Monoclinic Na2SrBr4 from first principles

Na2SrBr4 was modelled from Li2SrBr4 (C2/m) by replacing Li by Na.

Structure relaxed by r2SCAN in our DFT code. Also run on that structure: the hybrid HSE06 (VASP). Relaxed separately: PBEsol (our DFT code) and the machine-learned potential PET-OMAD-S.

Computing times, on virtual CPUs of a shared AMD EPYC server
Method | k-points | One run
r2SCAN (our DFT code) | 6×6×4 | 54 s on 1 CPU
PBEsol (our DFT code) | 6×6×4 | 37 s on 1 CPU
MN15-L (VASP) | 6×6×4 | not given
r2SCAN+D3(BJ)-ATM (our DFT code) | 6×6×4 | 22 s on 1 CPU
HSE06 (VASP) | 3×3×2 | not given
DD-PBE0 (VASP) | 3×3×2 | not given
HSE06+BSE (VASP) | 6×6×4 | not given
PET-OMAD-S | n/a | under 1 s on 1 CPU
One run is the wall time to compute the 7-atom cell from scratch, at fixed geometry with those k-points, plus any analysis of its bands, orbitals and charges, which differs between methods. One run of DD-PBE0 (VASP) leaves out the run for its permittivity. The time of a method with +BSE in its name includes its semilocal bands and screening, but not the run whose gap it borrows.

The cell's proportions changed by 22% as it relaxed. The formation energy's elemental references include the Br2 molecule.

Property | Method and value
Band gap (eV) | r2SCAN gives 4.87, HSE06 gives 5.36, PBEsol gives 4.07
Formation energy (eV/atom) | r2SCAN gives −2.128, PBEsol gives −1.894, PET-OMAD-S gives −1.881
Volume per atom (Å³) | r2SCAN gives 32.55, PBEsol gives 31.89, PET-OMAD-S gives 31.86
Mean static permittivity | r2SCAN gives 5.8, PBEsol gives 6.2
Bulk modulus (GPa) | PBEsol gives 15, PET-OMAD-S gives 14
Harmonic-mean electron mass (m_e) | r2SCAN gives 0.352, PBEsol gives 0.332
Mean electronic permittivity | r2SCAN gives 2.69, PBEsol gives 2.90

In r2SCAN the gap is nearly direct; the valence edge is mainly Br p; the conduction edge is mainly Na s and Br s. The hybrid DD-PBE0 in the program VASP disagrees on the band gap, giving 6.99 eV. Excitons were added by the Bethe-Salpeter equation (HSE06+BSE, in VASP), on PBEsol bands moved rigidly to the gap of HSE06. The equation's k-mesh and limited bands can put its refractive index 5% off, or 10% near the absorption edge. HSE06's gap is often 1 to 3 eV too narrow in a wide-gap crystal, and about 1 eV in a thin film, which puts the excitons too low by as much, and an index up to 15% too high. In HSE06+BSE, the mean refractive index at 589 nm is 1.86.

At 0 K, r2SCAN finds no imaginary vibration at the zone centre.

The crystal is monoclinic (C2/m). Its primitive cell in POSCAR format:
Na2SrBr4
1.0
7.7112 -2.2188 -0.6338
7.7112 2.2188 -0.6338
-2.4358 0 6.8587
Na Br Sr
2 4 1
Direct
0.281 0.281 0.3062
0.719 0.719 0.6938
0.1254 0.1254 0.4442
0.8746 0.8746 0.5558
0.3632 0.3632 0.0079
0.6368 0.6368 0.9921
0 0 0

Na has 6 Br at 2.86 to 3.31 Å; Sr has 6 Br at 3.01 to 3.08 Å.